Relaxed structures: Cd2SSe

Films of Cd2SSe with (11-20) faces were cut to different thicknesses. Each has the bulk's composition, and bare surfaces. The in-plane lattice was held at the bulk's, and all atoms relaxed.

The (11-20) surface of Cd2SSe (P3m1), 4.2 Å film, relaxed in PBEsol (VASP):
8
Lattice="7.3012 0 0 0 6.8837 0 0 0 15.102" pbc="T T F"
Se 3.642 0.974 6.193
S 1.23 4.429 6.411
Cd 3.306 3.335 7.168
Cd 1.557 6.738 7.216
Cd 6.957 3.335 7.934
Cd 5.207 6.738 7.886
S 4.881 4.429 8.691
Se 7.293 0.974 8.909

The (11-20) surface of Cd2SSe (P3m1), 6.3 Å film, relaxed in PBEsol (VASP):
12
Lattice="7.3012 0 0 0 6.8837 0 0 0 17.2039" pbc="T T F"
Se 3.858 0.89 6.266
S 1.083 4.343 6.428
Cd 3.239 3.284 6.924
Cd 1.623 6.688 6.875
Cd 4.808 0.094 8.602
Se 0.03 0.975 8.602
Cd 7.27 3.68 8.602
S 4.794 4.387 8.602
Cd 3.239 3.284 10.28
Cd 1.623 6.688 10.329
S 1.083 4.343 10.775
Se 3.858 0.89 10.937

The (11-20) surface of Cd2SSe (P3m1), 8.4 Å film, relaxed in PBEsol (VASP):
16
Lattice="7.3012 0 0 0 6.8837 0 0 0 19.3059" pbc="T T F"
Se 3.791 0.887 6.177
S 1.142 4.332 6.442
Cd 3.256 3.236 7.045
Cd 1.633 6.667 7.001
Cd 4.847 0.029 8.403
Cd 7.263 3.613 8.515
S 4.826 4.366 8.641
Se 0.015 0.94 8.679
Se 3.666 0.94 10.627
S 1.175 4.366 10.664
Cd 3.612 3.613 10.791
Cd 1.196 0.029 10.903
Cd 6.906 3.236 12.261
Cd 5.284 6.667 12.305
S 4.792 4.332 12.864
Se 0.141 0.887 13.129
